Relaxed structures: RuSb2

One point defect at a time was put into RuSb2: Ru vacancy; Sb vacancy; Ru-on-Sb antisite. The perfect cell has 24 atoms. Its lattice was held, and the atoms relaxed.

A neutral Ru vacancy in RuSb2 (Pnnm), 24-atom cell, relaxed in r2SCAN (VASP):
{"group": "C2/m", "cell": {"a": 11.954, "b": 12.854, "c": 8.988, "beta": 131.68}, "sites": [["Ru", "2b", 0, 0.5, 0], ["Ru", "4g", 0, 0.2566, 0], ["Ru", "4h", 0, 0.1247, 0.5], ["Ru", "4h", 0, 0.3774, 0.5], ["Sb", "4i", 0.08, 0.5, 0.3505], ["Sb", "4i", 0.0959, 0, 0.3736], ["Sb", "8j", 0.0868, 0.2515, 0.3562], ["Sb", "8j", 0.2209, 0.1188, 0.1386], ["Sb", "8j", 0.2298, 0.3747, 0.1389]]}

A neutral Ru vacancy in RuSb2 (Pnnm), 24-atom cell, relaxed in PBEsol (VASP):
{"group": "C2/m", "cell": {"a": 11.913, "b": 12.703, "c": 8.935, "beta": 131.81}, "sites": [["Ru", "2b", 0, 0.5, 0], ["Ru", "4g", 0, 0.2572, 0], ["Ru", "4h", 0, 0.1246, 0.5], ["Ru", "4h", 0, 0.3773, 0.5], ["Sb", "4i", 0.0802, 0.5, 0.3498], ["Sb", "4i", 0.0934, 0, 0.3675], ["Sb", "8j", 0.0862, 0.2514, 0.3552], ["Sb", "8j", 0.2212, 0.1194, 0.1403], ["Sb", "8j", 0.2309, 0.3747, 0.1403]]}

A neutral Sb vacancy in RuSb2 (Pnnm), 24-atom cell, relaxed in r2SCAN (VASP):
23
Lattice="-5.9771 0 -6.4272 5.9771 0 -6.4272 5.9771 -6.7128 0" pbc="T T T"
Ru 2.999 -3.372 -11.275
Sb 4.072 -5.792 -11.25
Sb 1.872 -0.952 -11.245
Sb 4.921 -2.415 -9.67
Ru 0 -0.002 -9.642
Sb 1.119 -4.31 -9.512
Ru 3.095 -3.311 -8.16
Sb 1.901 -0.98 -8.052
Sb 4.087 -5.72 -8.043
Sb 7.073 -4.311 -6.427
Sb 4.849 -2.443 -6.427
Sb -1.327 -2.221 -6.427
Ru 5.927 -0.097 -6.427
Ru 0.001 -0.032 -6.427
Sb 4.087 -5.72 -4.811
Sb 1.901 -0.98 -4.802
Ru 3.095 -3.311 -4.695
Sb 1.119 -4.31 -3.343
Sb 4.921 -2.415 -3.185
Ru 0 -0.002 -3.213
Sb 4.072 -5.792 -1.605
Ru 2.999 -3.372 -1.58
Sb 1.872 -0.952 -1.609

A neutral Sb vacancy in RuSb2 (Pnnm), 24-atom cell, relaxed in PBEsol (VASP):
23
Lattice="-5.9566 0 -6.3516 5.9566 0 -6.3516 5.9566 -6.6599 0" pbc="T T T"
Sb 4.057 -5.745 -11.118
Ru 2.988 -3.351 -11.133
Sb 1.867 -0.958 -11.112
Sb 4.903 -2.387 -9.55
Ru 0.002 -0.002 -9.526
Sb 1.113 -4.289 -9.388
Ru 3.075 -3.285 -8.049
Sb 1.888 -0.985 -7.95
Sb 4.075 -5.663 -7.948
Sb 7.05 -4.284 -6.352
Sb 4.845 -2.409 -6.352
Sb -1.315 -2.199 -6.352
Ru 5.92 -0.078 -6.352
Ru -0.002 -0.021 -6.352
Sb 4.075 -5.663 -4.755
Sb 1.888 -0.985 -4.753
Ru 3.075 -3.285 -4.655
Sb 1.113 -4.289 -3.315
Sb 4.903 -2.387 -3.153
Ru 0.002 -0.002 -3.177
Sb 4.057 -5.745 -1.586
Ru 2.988 -3.351 -1.57
Sb 1.867 -0.958 -1.591

A neutral Ru-on-Sb antisite in RuSb2 (Pnnm), 24-atom cell, spin-polarized, relaxed in r2SCAN (VASP):
24
Lattice="-5.9771 0 -6.4272 5.9771 0 -6.4272 5.9771 -6.7128 0" pbc="T T T"
Sb 4.07 -5.758 -11.232
Ru 2.967 -3.376 -11.213
Sb 1.926 -0.964 -11.227
Ru 0.007 0 -9.661
Sb 4.853 -2.396 -9.619
Sb 1.056 -4.293 -9.498
Sb 4.092 -5.767 -8.009
Sb 1.891 -0.966 -8.022
Ru 2.976 -3.37 -7.949
Ru 0.111 -6.518 -6.427
Ru 0.98 -4.283 -6.427
Sb 7.081 -4.302 -6.427
Sb -1.007 -2.57 -6.427
Sb 4.918 -2.373 -6.427
Ru 0.012 -0.017 -6.427
Ru 2.976 -3.37 -4.905
Sb 4.092 -5.767 -4.845
Sb 1.891 -0.966 -4.833
Sb 1.056 -4.293 -3.356
Sb 4.853 -2.396 -3.236
Ru 0.007 0 -3.194
Sb 4.07 -5.758 -1.622
Ru 2.967 -3.376 -1.641
Sb 1.926 -0.964 -1.627

A neutral Ru-on-Sb antisite in RuSb2 (Pnnm), 24-atom cell, spin-polarized, relaxed in PBEsol (VASP):
24
Lattice="-5.9566 0 -6.3516 5.9566 0 -6.3516 5.9566 -6.6599 0" pbc="T T T"
Sb 4.059 -5.708 -11.104
Ru 2.945 -3.358 -11.081
Sb 1.922 -0.972 -11.092
Ru 0.009 -0.009 -9.55
Sb 4.822 -2.375 -9.5
Sb 1.048 -4.264 -9.325
Sb 4.092 -5.713 -7.917
Sb 1.882 -0.975 -7.923
Ru 2.98 -3.354 -7.791
Ru 0.143 -6.437 -6.352
Sb 7.057 -4.288 -6.352
Ru 0.935 -4.205 -6.352
Sb -1.033 -2.528 -6.352
Sb 4.939 -2.325 -6.352
Ru 0.007 -0.018 -6.352
Ru 2.98 -3.354 -4.912
Sb 4.092 -5.713 -4.787
Sb 1.882 -0.975 -4.78
Sb 1.048 -4.264 -3.378
Sb 4.822 -2.375 -3.203
Ru 0.009 -0.009 -3.153
Sb 4.059 -5.708 -1.599
Ru 2.945 -3.358 -1.622
Sb 1.922 -0.972 -1.611
